Relaxed structures: MgCd3S2Se2

In MgCd3S2Se2, every Cd atom was replaced by Zn or Hg. Each began in the structure of MgCd3S2Se2, and the atoms and the lattice relaxed within its symmetry.

MgCd3S2Se2 (R3m), relaxed in SCAN+rVV10 (VASP):
{"group": "R3m", "cell": {"a": 4.184, "c": 41.149}, "sites": [["Cd", "3a", 0, 0, 0.0009], ["Cd", "3a", 0, 0, 0.2465], ["Cd", "3a", 0, 0, 0.4985], ["Mg", "3a", 0, 0, 0.7539], ["S", "3a", 0, 0, 0.1849], ["S", "3a", 0, 0, 0.4366], ["Se", "3a", 0, 0, 0.6917], ["Se", "3a", 0, 0, 0.937]]}

MgCd3S2Se2 (R3m), relaxed in PBEsol+D3(BJ) (SIESTA):
{"group": "R3m", "cell": {"a": 4.158, "c": 40.769}, "sites": [["Cd", "3a", 0, 0, 0.0007], ["Cd", "3a", 0, 0, 0.2461], ["Cd", "3a", 0, 0, 0.4987], ["Mg", "3a", 0, 0, 0.7544], ["S", "3a", 0, 0, 0.1847], ["S", "3a", 0, 0, 0.437], ["Se", "3a", 0, 0, 0.6916], ["Se", "3a", 0, 0, 0.9368]]}

MgZn3S2Se2 (R3m), relaxed in PBEsol (VASP):
{"group": "R3m", "cell": {"a": 3.938, "c": 38.677}, "sites": [["Mg", "3a", 0, 0, 0.7535], ["S", "3a", 0, 0, 0.1865], ["S", "3a", 0, 0, 0.4416], ["Se", "3a", 0, 0, 0.6869], ["Se", "3a", 0, 0, 0.9351], ["Zn", "3a", 0, 0, 0.2465], ["Zn", "3a", 0, 0, 0.5018], ["Zn", "3a", 0, 0, 0.998]]}

MgZn3S2Se2 (R3m), relaxed in HSE06 (VASP):
{"group": "R3m", "cell": {"a": 3.973, "c": 39.001}, "sites": [["Mg", "3a", 0, 0, 0.7535], ["S", "3a", 0, 0, 0.1864], ["S", "3a", 0, 0, 0.441], ["Se", "3a", 0, 0, 0.6874], ["Se", "3a", 0, 0, 0.9353], ["Zn", "3a", 0, 0, 0.2466], ["Zn", "3a", 0, 0, 0.5014], ["Zn", "3a", 0, 0, 0.9984]]}

MgHg3S2Se2 (R3m), relaxed in SCAN+rVV10 (VASP):
{"group": "R3m", "cell": {"a": 4.208, "c": 41.191}, "sites": [["Hg", "3a", 0, 0, 0.5018], ["Hg", "3a", 0, 0, 0.7534], ["Hg", "3a", 0, 0, 0.9988], ["Mg", "3a", 0, 0, 0.2456], ["S", "3a", 0, 0, 0.5643], ["S", "3a", 0, 0, 0.8152], ["Se", "3a", 0, 0, 0.0628], ["Se", "3a", 0, 0, 0.3081]]}

MgHg3S2Se2 (R3m), relaxed in HSE06 (VASP):
{"group": "R3m", "cell": {"a": 4.237, "c": 41.533}, "sites": [["Hg", "3a", 0, 0, 0.0013], ["Hg", "3a", 0, 0, 0.2467], ["Hg", "3a", 0, 0, 0.498], ["Mg", "3a", 0, 0, 0.7541], ["S", "3a", 0, 0, 0.1848], ["S", "3a", 0, 0, 0.4359], ["Se", "3a", 0, 0, 0.6919], ["Se", "3a", 0, 0, 0.9372]]}

MgHg3S2Se2 (R3m), relaxed in PBEsol+D3(BJ) (SIESTA):
{"group": "R3m", "cell": {"a": 4.198, "c": 40.834}, "sites": [["Hg", "3a", 0, 0, 0.5021], ["Hg", "3a", 0, 0, 0.7539], ["Hg", "3a", 0, 0, 0.9982], ["Mg", "3a", 0, 0, 0.245], ["S", "3a", 0, 0, 0.5646], ["S", "3a", 0, 0, 0.8157], ["Se", "3a", 0, 0, 0.0627], ["Se", "3a", 0, 0, 0.3078]]}

MgHg3S2Se2 (R3m), held on the lattice of MgCd3S2Se2, relaxed in PBEsol (VASP):
{"group": "R3m", "cell": {"a": 4.184, "c": 41.044}, "sites": [["Hg", "3a", 0, 0, 0.502], ["Hg", "3a", 0, 0, 0.7537], ["Hg", "3a", 0, 0, 0.9988], ["Mg", "3a", 0, 0, 0.2454], ["S", "3a", 0, 0, 0.5643], ["S", "3a", 0, 0, 0.8153], ["Se", "3a", 0, 0, 0.0626], ["Se", "3a", 0, 0, 0.3079]]}

MgHg3S2Se2 (R3m), held on the lattice of MgCd3S2Se2, relaxed in SCAN+rVV10 (VASP):
{"group": "R3m", "cell": {"a": 4.184, "c": 41.154}, "sites": [["Hg", "3a", 0, 0, 0.0011], ["Hg", "3a", 0, 0, 0.2464], ["Hg", "3a", 0, 0, 0.498], ["Mg", "3a", 0, 0, 0.7544], ["S", "3a", 0, 0, 0.1848], ["S", "3a", 0, 0, 0.4357], ["Se", "3a", 0, 0, 0.6921], ["Se", "3a", 0, 0, 0.9374]]}

MgHg3S2Se2 (R3m), held on the lattice of MgCd3S2Se2, relaxed in HSE06 (VASP):
{"group": "R3m", "cell": {"a": 4.211, "c": 41.433}, "sites": [["Hg", "3a", 0, 0, 0.5021], ["Hg", "3a", 0, 0, 0.7535], ["Hg", "3a", 0, 0, 0.9987], ["Mg", "3a", 0, 0, 0.2459], ["S", "3a", 0, 0, 0.5641], ["S", "3a", 0, 0, 0.8151], ["Se", "3a", 0, 0, 0.0626], ["Se", "3a", 0, 0, 0.3079]]}
